Relaxed structures: PbHgSSe

Hydrostatic pressure was applied to PbHgSSe. The atoms and the lattice relaxed at each pressure.

PbHgSSe (Pmm2), at 1.5 GPa, relaxed in PBEsol (VASP):
{"group": "Pmm2", "cell": {"a": 4.116, "b": 5.636, "c": 4.115}, "sites": [["Hg", "1d", 0.5, 0.5, 0.7663], ["Pb", "1a", 0, 0, 0.2452], ["S", "1b", 0, 0.5, 0.2464], ["Se", "1c", 0.5, 0, 0.7422]]}

PbHgSSe (Pmm2), at 3 GPa, relaxed in PBEsol (VASP):
{"group": "Pmm2", "cell": {"a": 4.082, "b": 5.606, "c": 4.083}, "sites": [["Hg", "1d", 0.5, 0.5, 0.7498], ["Pb", "1a", 0, 0, 0.2502], ["S", "1b", 0, 0.5, 0.25], ["Se", "1c", 0.5, 0, 0.7501]]}

PbHgSSe (Pmm2), at 4.5 GPa, relaxed in PBEsol (VASP):
{"group": "Pmm2", "cell": {"a": 4.054, "b": 5.577, "c": 4.054}, "sites": [["Hg", "1d", 0.5, 0.5, 0.7502], ["Pb", "1a", 0, 0, 0.2499], ["S", "1b", 0, 0.5, 0.2501], ["Se", "1c", 0.5, 0, 0.7499]]}

PbHgSSe (Pmm2), at 6 GPa, relaxed in PBEsol (VASP):
{"group": "Pmm2", "cell": {"a": 4.028, "b": 5.55, "c": 4.029}, "sites": [["Hg", "1d", 0.5, 0.5, 0.7503], ["Pb", "1a", 0, 0, 0.2498], ["S", "1b", 0, 0.5, 0.2501], ["Se", "1c", 0.5, 0, 0.7498]]}
